Relaxed structures: Al4PAsSb2

In Al4PAsSb2, one Al atom in 16 (next to 1 As and 3 P) was replaced by Zn or Ge. All runs used one cell of 32 atoms, in which the atoms and the lattice relaxed.

Zn substituting for Al (next to 1 As and 3 P) in Al4PAsSb2 (R3m), 1 in 16, relaxed in r2SCAN (VASP):
{"group": "R3m", "cell": {"a": 8.261, "c": 41.135}, "sites": [["Al", "3a", 0, 0, 0.2412], ["Al", "3a", 0, 0, 0.7568], ["Al", "3a", 0, 0, 0.9992], ["Al", "9b", 0.0003, 0.5001, 0.9987], ["Al", "9b", 0.0057, 0.5028, 0.5019], ["Al", "9b", 0.168, 0.336, 0.5741], ["Al", "9b", 0.1686, 0.3373, 0.0901], ["As", "3a", 0, 0, 0.4417], ["As", "9b", 0.167, 0.3339, 0.7748], ["P", "3a", 0, 0, 0.1841], ["P", "9b", 0.1677, 0.3354, 0.5176], ["Sb", "3a", 0, 0, 0.6912], ["Sb", "3a", 0, 0, 0.9353], ["Sb", "9b", 0.1668, 0.3335, 0.0247], ["Sb", "9b", 0.1672, 0.3343, 0.2676], ["Zn", "3a", 0, 0, 0.502]]}

Zn substituting for Al (next to 1 As and 3 P) in Al4PAsSb2 (R3m), 1 in 16, relaxed in PBEsol (VASP):
{"group": "R3m", "cell": {"a": 8.243, "c": 41.094}, "sites": [["Al", "3a", 0, 0, 0.2411], ["Al", "3a", 0, 0, 0.7569], ["Al", "3a", 0, 0, 0.9992], ["Al", "9b", 0.0002, 0.5001, 0.9986], ["Al", "9b", 0.0056, 0.5028, 0.502], ["Al", "9b", 0.1681, 0.3361, 0.5739], ["Al", "9b", 0.1688, 0.3375, 0.0902], ["As", "3a", 0, 0, 0.4422], ["As", "9b", 0.1671, 0.3341, 0.7749], ["P", "3a", 0, 0, 0.1838], ["P", "9b", 0.0001, 0.5, 0.1839], ["Sb", "3a", 0, 0, 0.6914], ["Sb", "3a", 0, 0, 0.9353], ["Sb", "9b", 0.1668, 0.3337, 0.0249], ["Sb", "9b", 0.1673, 0.3346, 0.2676], ["Zn", "3a", 0, 0, 0.5022]]}

Ge substituting for Al (next to 1 As and 3 P) in Al4PAsSb2 (R3m), 1 in 16, spin-polarized, relaxed in r2SCAN (VASP):
{"group": "R3m", "cell": {"a": 8.353, "c": 40.649}, "sites": [["Al", "3a", 0, 0, 0.2577], ["Al", "3a", 0, 0, 0.4996], ["Al", "3a", 0, 0, 0.7444], ["Al", "9b", 0.0026, 0.5013, 0.2572], ["Al", "9b", 0.1667, 0.3334, 0.8343], ["Al", "9b", 0.1669, 0.3338, 0.0771], ["Al", "9b", 0.1676, 0.3351, 0.3321], ["As", "3a", 0, 0, 0.0582], ["As", "9b", 0.1669, 0.3337, 0.3926], ["Ge", "3a", 0, 0, 0.9962], ["P", "3a", 0, 0, 0.316], ["P", "9b", 0.0131, 0.5065, 0.3154], ["Sb", "3a", 0, 0, 0.5649], ["Sb", "3a", 0, 0, 0.81], ["Sb", "9b", 0, 0.5, 0.5664], ["Sb", "9b", 0.0021, 0.5011, 0.8093]]}

Ge substituting for Al (next to 1 As and 3 P) in Al4PAsSb2 (R3m), 1 in 16, spin-polarized, relaxed in PBEsol (VASP):
{"group": "R3m", "cell": {"a": 8.34, "c": 40.562}, "sites": [["Al", "3a", 0, 0, 0.2443], ["Al", "3a", 0, 0, 0.7578], ["Al", "3a", 0, 0, 0.9996], ["Al", "9b", 0.0024, 0.5012, 0.7573], ["Al", "9b", 0.1667, 0.3334, 0.3344], ["Al", "9b", 0.1668, 0.3336, 0.5769], ["Al", "9b", 0.1674, 0.3348, 0.8319], ["As", "3a", 0, 0, 0.558], ["As", "9b", 0.1669, 0.3338, 0.8926], ["Ge", "3a", 0, 0, 0.4961], ["P", "3a", 0, 0, 0.8162], ["P", "9b", 0.0108, 0.5054, 0.8157], ["Sb", "3a", 0, 0, 0.065], ["Sb", "3a", 0, 0, 0.3099], ["Sb", "9b", 0.0001, 0.5, 0.0664], ["Sb", "9b", 0.0023, 0.5011, 0.3092]]}
